Relaxed structures: TaNbMo2

Biaxial strain was applied to TaNbMo2 in the (010) plane. Positive strain is tensile. Indices refer to the conventional cell of the ordered crystal (Pmmm). On the tetragonal axes of the simpler crystal in which Nb and Mo aren't told apart, (010) is of the type {100}. The atoms and the rest of the lattice relaxed, so that the only stress is the imposed one.

TaNbMo2 (Pmmm), relaxed in r2SCAN (our DFT code):
{"group": "Pmmm", "cell": {"a": 3.216, "b": 4.47, "c": 4.64}, "sites": [["Mo", "1f", 0.5, 0.5, 0], ["Mo", "1g", 0, 0.5, 0.5], ["Nb", "1a", 0, 0, 0], ["Ta", "1d", 0.5, 0, 0.5]]}

TaNbMo2 (Pmmm), relaxed in SOGGA (VASP):
{"group": "Pmmm", "cell": {"a": 3.187, "b": 4.458, "c": 4.565}, "sites": [["Mo", "1f", 0.5, 0.5, 0], ["Mo", "1g", 0, 0.5, 0.5], ["Nb", "1a", 0, 0, 0], ["Ta", "1d", 0.5, 0, 0.5]]}

TaNbMo2 (Pmmm), relaxed in HSE06 (our DFT code):
{"group": "Pmmm", "cell": {"a": 3.212, "b": 4.44, "c": 4.629}, "sites": [["Mo", "1f", 0.5, 0.5, 0], ["Mo", "1g", 0, 0.5, 0.5], ["Nb", "1a", 0, 0, 0], ["Ta", "1d", 0.5, 0, 0.5]]}

TaNbMo2 (Pmmm), -1% biaxial strain in the (010) plane, relaxed in r2SCAN (our DFT code):
{"group": "Pmmm", "cell": {"a": 3.184, "b": 4.517, "c": 4.593}, "sites": [["Mo", "1f", 0.5, 0.5, 0], ["Mo", "1g", 0, 0.5, 0.5], ["Nb", "1a", 0, 0, 0], ["Ta", "1d", 0.5, 0, 0.5]]}

TaNbMo2 (Pmmm), -1% biaxial strain in the (010) plane, relaxed in PBEsol (our DFT code):
{"group": "Pmmm", "cell": {"a": 3.161, "b": 4.51, "c": 4.531}, "sites": [["Mo", "1f", 0.5, 0.5, 0], ["Mo", "1g", 0, 0.5, 0.5], ["Nb", "1a", 0, 0, 0], ["Ta", "1d", 0.5, 0, 0.5]]}

TaNbMo2 (Pmmm), -1% biaxial strain in the (010) plane, relaxed in SOGGA (VASP):
{"group": "Pmmm", "cell": {"a": 3.155, "b": 4.502, "c": 4.52}, "sites": [["Mo", "1f", 0.5, 0.5, 0], ["Mo", "1g", 0, 0.5, 0.5], ["Nb", "1a", 0, 0, 0], ["Ta", "1d", 0.5, 0, 0.5]]}

TaNbMo2 (Pmmm), -1% biaxial strain in the (010) plane, relaxed in HSE06 (our DFT code):
{"group": "Pmmm", "cell": {"a": 3.18, "b": 4.489, "c": 4.582}, "sites": [["Mo", "1f", 0.5, 0.5, 0], ["Mo", "1g", 0, 0.5, 0.5], ["Nb", "1a", 0, 0, 0], ["Ta", "1d", 0.5, 0, 0.5]]}

TaNbMo2 (Pmmm), -2% biaxial strain in the (010) plane, relaxed in r2SCAN (our DFT code):
{"group": "Pmmm", "cell": {"a": 3.152, "b": 4.546, "c": 4.567}, "sites": [["Mo", "1d", 0.5, 0, 0.5], ["Mo", "1g", 0, 0.5, 0.5], ["Nb", "1a", 0, 0, 0], ["Ta", "1f", 0.5, 0.5, 0]]}

TaNbMo2 (Pmmm), -2% biaxial strain in the (010) plane, relaxed in PBEsol (our DFT code):
{"group": "Pmmm", "cell": {"a": 3.129, "b": 4.485, "c": 4.558}, "sites": [["Mo", "1d", 0.5, 0, 0.5], ["Mo", "1g", 0, 0.5, 0.5], ["Nb", "1a", 0, 0, 0], ["Ta", "1f", 0.5, 0.5, 0]]}

TaNbMo2 (Pmmm), -2% biaxial strain in the (010) plane, relaxed in SOGGA (VASP):
{"group": "Pmmm", "cell": {"a": 3.123, "b": 4.474, "c": 4.549}, "sites": [["Mo", "1d", 0.5, 0, 0.5], ["Mo", "1g", 0, 0.5, 0.5], ["Nb", "1a", 0, 0, 0], ["Ta", "1f", 0.5, 0.5, 0]]}

TaNbMo2 (Pmmm), -2% biaxial strain in the (010) plane, relaxed in HSE06 (our DFT code):
{"group": "Pmmm", "cell": {"a": 3.148, "b": 4.536, "c": 4.537}, "sites": [["Mo", "1d", 0.5, 0, 0.5], ["Mo", "1g", 0, 0.5, 0.5], ["Nb", "1a", 0, 0, 0], ["Ta", "1f", 0.5, 0.5, 0]]}

TaNbMo2 (Pmmm), -3% biaxial strain in the (010) plane, relaxed in r2SCAN (our DFT code):
{"group": "Pmmm", "cell": {"a": 3.12, "b": 4.5, "c": 4.625}, "sites": [["Mo", "1d", 0.5, 0, 0.5], ["Mo", "1g", 0, 0.5, 0.5], ["Nb", "1a", 0, 0, 0], ["Ta", "1f", 0.5, 0.5, 0]]}

TaNbMo2 (Pmmm), -3% biaxial strain in the (010) plane, relaxed in PBEsol (our DFT code):
{"group": "Pmmm", "cell": {"a": 3.097, "b": 4.439, "c": 4.611}, "sites": [["Mo", "1d", 0.5, 0, 0.5], ["Mo", "1g", 0, 0.5, 0.5], ["Nb", "1a", 0, 0, 0], ["Ta", "1f", 0.5, 0.5, 0]]}

TaNbMo2 (Pmmm), -3% biaxial strain in the (010) plane, relaxed in SOGGA (VASP):
{"group": "Pmmm", "cell": {"a": 3.091, "b": 4.428, "c": 4.602}, "sites": [["Mo", "1d", 0.5, 0, 0.5], ["Mo", "1g", 0, 0.5, 0.5], ["Nb", "1a", 0, 0, 0], ["Ta", "1f", 0.5, 0.5, 0]]}

TaNbMo2 (Pmmm), -3% biaxial strain in the (010) plane, relaxed in HSE06 (our DFT code):
{"group": "Pmmm", "cell": {"a": 3.116, "b": 4.489, "c": 4.59}, "sites": [["Mo", "1d", 0.5, 0, 0.5], ["Mo", "1g", 0, 0.5, 0.5], ["Nb", "1a", 0, 0, 0], ["Ta", "1f", 0.5, 0.5, 0]]}

TaNbMo2 (Pmmm), -3% biaxial strain in the (010) plane, other dimensions held, relaxed in r2SCAN (our DFT code):
{"group": "Pmmm", "cell": {"a": 3.12, "b": 4.47, "c": 4.5}, "sites": [["Mo", "1f", 0.5, 0.5, 0], ["Mo", "1g", 0, 0.5, 0.5], ["Nb", "1a", 0, 0, 0], ["Ta", "1d", 0.5, 0, 0.5]]}

TaNbMo2 (Pmmm), -3% biaxial strain in the (010) plane, other dimensions held, relaxed in PBEsol (our DFT code):
{"group": "Pmmm", "cell": {"a": 3.097, "b": 4.439, "c": 4.465}, "sites": [["Mo", "1d", 0.5, 0, 0.5], ["Mo", "1g", 0, 0.5, 0.5], ["Nb", "1a", 0, 0, 0], ["Ta", "1f", 0.5, 0.5, 0]]}

TaNbMo2 (Pmmm), -3% biaxial strain in the (010) plane, other dimensions held, relaxed in SOGGA (VASP):
{"group": "Pmmm", "cell": {"a": 3.091, "b": 4.428, "c": 4.458}, "sites": [["Mo", "1d", 0.5, 0, 0.5], ["Mo", "1g", 0, 0.5, 0.5], ["Nb", "1a", 0, 0, 0], ["Ta", "1f", 0.5, 0.5, 0]]}

TaNbMo2 (Pmmm), -3% biaxial strain in the (010) plane, other dimensions held, relaxed in HSE06 (our DFT code):
{"group": "Pmmm", "cell": {"a": 3.116, "b": 4.44, "c": 4.489}, "sites": [["Mo", "1f", 0.5, 0.5, 0], ["Mo", "1g", 0, 0.5, 0.5], ["Nb", "1a", 0, 0, 0], ["Ta", "1d", 0.5, 0, 0.5]]}
